Cd8SSeTe6 (Pmm2)

The starting structure is that of Cd4SeTe3 (Pmm2), with 1/2 of the Se replaced by S in one ordered arrangement.

Method
The geometry is from PBE (GPAW, 550 eV cutoff) under symmetry constraints. Single-point runs followed with the hybrid HSE06@PBE (GPAW). Values from the machine-learned potential PET-OMAD-S follow a separate relaxation.

Computing times, on virtual CPUs of a shared server
Method | k-points | One run
PBE (GPAW) | 6×2×4 | 2.8 min on 8 CPUs
HSE06@PBE (GPAW) | 3×1×2 | 1.9 min on 4 CPUs
PET-OMAD-S | n/a | under 1 s on 1 CPU
One run is the wall time to compute the 16-atom cell from scratch, at fixed geometry with those k-points, plus any analysis of its bands, orbitals and charges, which differs between methods.

Spin-orbit coupling is left out of the properties listed below, though the crystal holds Te. The formation energy's elemental references include the S8 molecule.

Structure
data_Cd8SSeTe6
_symmetry_space_group_name_H-M 'Pmm2'
_symmetry_Int_Tables_number 25
_cell_length_a 4.57
_cell_length_b 18.305
_cell_length_c 6.436
_cell_angle_alpha 90
_cell_angle_beta 90
_cell_angle_gamma 90
loop_
_atom_site_label
_atom_site_fract_x
_atom_site_fract_y
_atom_site_fract_z
S1 0.5 0 0.751
Se1 0.5 0.5 0.7506
Cd1 0 0 0.9606
Cd2 0.5 0.3791 0.5111
Cd3 0 0.2484 0.0098
Cd4 0.5 0.1137 0.5117
Cd5 0 0.5 0.9783
Te1 0 0.3777 0.2503
Te2 0.5 0.2468 0.7482
Te3 0 0.1184 0.2488

Stability
At 0 K, PET-OMAD-S finds no imaginary vibration in a supercell of 64 atoms.

Properties
Band gap (eV): PBE gives 0.46, HSE06@PBE gives 1.14
Formation energy (eV/atom): PBE gives −0.494, PET-OMAD-S gives −0.420
Volume per atom (Å³): PBE gives 33.65, PET-OMAD-S gives 32.11
Bulk modulus (GPa): PET-OMAD-S gives 43
Harmonic-mean electron mass (m_e): PBE gives 0.055
Harmonic-mean hole mass (m_e): PBE gives 0.22

In PBE the gap is direct; the valence edge is mainly Te p; the conduction edge is mainly Cd s and Te s.